Relaxed structures: Fe3Ge

In Fe3Ge, one Ge atom in 8 was replaced by Ta or Re. All runs used one cell of 32 atoms, in which the atoms and the lattice relaxed.

Ta substituting for Ge in Fe3Ge (Pm-3m), 1 in 8, spin-polarized, relaxed in r2SCAN:
{"group": "Pm-3m", "cell": {"a": 7.343}, "sites": [["Fe", "12i", 0, 0.2552, 0.2552], ["Fe", "12j", 0.2519, 0.2519, 0.5], ["Ge", "1b", 0.5, 0.5, 0.5], ["Ge", "3c", 0, 0.5, 0.5], ["Ge", "3d", 0, 0, 0.5], ["Ta", "1a", 0, 0, 0]]}

Ta substituting for Ge in Fe3Ge (Pm-3m), 1 in 8, spin-polarized, relaxed in PBEsol:
{"group": "Pm-3m", "cell": {"a": 7.189}, "sites": [["Fe", "12i", 0, 0.2547, 0.2547], ["Fe", "12j", 0.2514, 0.2514, 0.5], ["Ge", "1b", 0.5, 0.5, 0.5], ["Ge", "3c", 0, 0.5, 0.5], ["Ge", "3d", 0, 0, 0.5], ["Ta", "1a", 0, 0, 0]]}

Re substituting for Ge in Fe3Ge (Pm-3m), 1 in 8, spin-polarized, relaxed in r2SCAN (doubtful):
{"group": "Pm-3m", "cell": {"a": 7.33}, "sites": [["Fe", "12i", 0, 0.2525, 0.2525], ["Fe", "12j", 0.2509, 0.2509, 0.5], ["Ge", "1b", 0.5, 0.5, 0.5], ["Ge", "3c", 0, 0.5, 0.5], ["Ge", "3d", 0, 0, 0.5], ["Re", "1a", 0, 0, 0]]}

Re substituting for Ge in Fe3Ge (Pm-3m), 1 in 8, spin-polarized, relaxed in PBEsol (doubtful):
{"group": "Pm-3m", "cell": {"a": 7.157}, "sites": [["Fe", "12i", 0, 0.2501, 0.2501], ["Fe", "12j", 0.2505, 0.2505, 0.5], ["Ge", "1b", 0.5, 0.5, 0.5], ["Ge", "3c", 0, 0.5, 0.5], ["Ge", "3d", 0, 0, 0.5], ["Re", "1a", 0, 0, 0]]}
